Crystal record: SrPb3Te4 (Pm-3m)

SrPb3Te4 was built from SrTe (Fm-3m) by replacing 75% of the Sr by Pb in an ordered pattern.

Method
The geometry is from PBEsol (VASP, 450 eV cutoff) under symmetry constraints. Single-point runs followed with the hybrid HSE06 (VASP). Values from the machine-learned potential PET-OMAD-S follow a separate relaxation.

Computing times, on virtual CPUs of a shared server
Method | k-points | One run
PBEsol (VASP) | 4×4×4 | not given
SCAN (GPAW) | 4×4×4 | 8.2 min on 2 CPUs
HSE06 (VASP) | 2×2×2 | not given
PET-OMAD-S | n/a | under 1 s on 1 CPU
One run is the wall time to compute the 8-atom cell from scratch, at fixed geometry with those k-points, plus any analysis of its bands, orbitals and charges, which differs between methods.

Spin-orbit coupling is left out of the properties listed below, though the crystal holds Pb and Te. The thermal expansion is from quasi-harmonic theory to first order, for the perfect crystal. Against 85 measured crystals, PBEsol's mean coefficient was typically 8% off in insulators and 12% in metals, mostly too low, and one time in ten a quarter off or more. The phonons were computed in supercells, with k-meshes of their own. The learned potential's expansion is only a rough guide: typically 10% off PBEsol's, and at times a third or more.

Structure
Cubic, Pm-3m (No. 221), with a = 6.492 Å
Pb 3d (0, 0, 1/2)
Sr 1b (1/2, 1/2, 1/2)
Te 3c (0, 1/2, 1/2), 1a (0, 0, 0)

Properties
Property | PBEsol | HSE06 | PET-OMAD-S
Band gap (eV) | 0.80 | 1.28 | n/a
Formation energy (eV/atom) | −0.701 | n/a | −0.709
Volume per atom (Å³) | 34.20 | n/a | 34.22
Mean linear thermal expansion coefficient at 300 K (10⁻⁶/K) | 21.8 | n/a | 21.0

In PBEsol the gap is direct in this ordered cell; the valence edge is mainly Te p and Pb s; the conduction edge is mainly Pb p and Te s.

Stability
At 0 K, PBEsol finds no imaginary vibration at the zone centre, though PBE in the program GPAW finds a vibration that is very soft or unstable.